Ta3Si5 (P4/mmm)

The starting structure is that of Ti3Al5 (P4/mmm), with Ti replaced by Ta and Al replaced by Si.

How was it computed?
The geometry is from r2SCAN (VASP, 450 eV cutoff) under symmetry constraints. Values from PBEsol (GPAW) and the machine-learned potential PET-OMat-S follow a separate relaxation.

Computing times, on virtual CPUs of a shared server
Method | k-points | One run
r2SCAN (VASP) | 10×10×5 | not given
r2SCAN (GPAW) | 10×10×5 | 1.8 min on 4 CPUs
PBEsol (GPAW) | 10×10×5 | 1.8 min on 2 CPUs
r2SCAN+rVV10 (VASP) | 10×10×5 | not given
PET-OMat-S | n/a | under 1 s on 1 CPU
One run is the wall time to compute the 8-atom cell from scratch, at fixed geometry with those k-points, plus any analysis of its bands, orbitals and charges, which differs between methods.

A machine-learned potential finds that this structure, once disturbed, distorts and gains at least 282 meV per atom. The density of states is a broadened average over interpolated bands, and can be 20% or more from the value at the Fermi level itself. The k-mesh alone can make changes of about 3% in the density of states, so its trend here is hardly resolved.

Where are the atoms?
The crystal is tetragonal (P4/mmm). Its primitive cell in JSON:
{"lattice_angstrom": [[4.0201, 0.0, 0.0], [0.0, 4.0201, 0.0], [0.0, 0.0, 7.3903]], "species": ["Si", "Si", "Si", "Si", "Si", "Ta", "Ta", "Ta"], "fractional": [[0.0, 0.5, 0.246], [0.0, 0.5, 0.754], [0.5, 0.0, 0.246], [0.5, 0.0, 0.754], [0.0, 0.0, 0.0], [0.0, 0.0, 0.5], [0.5, 0.5, 0.0], [0.5, 0.5, 0.5]]}

What is known of its stability?
At 0 K, PET-OMat-S finds it unstable against strain. In r2SCAN it is unstable against its elements.

What does the calculation predict?
Property | r2SCAN | PBEsol | PET-OMat-S
Formation energy (eV/atom) | 0.173 | 0.004 | 0.061
Volume per atom (Å³) | 14.93 | 14.89 | 15.26
Density of states at E_F (states/eV per atom) | 0.74 | 0.78 | n/a

It has no band gap in r2SCAN, and the states at the Fermi level are mainly Ta d.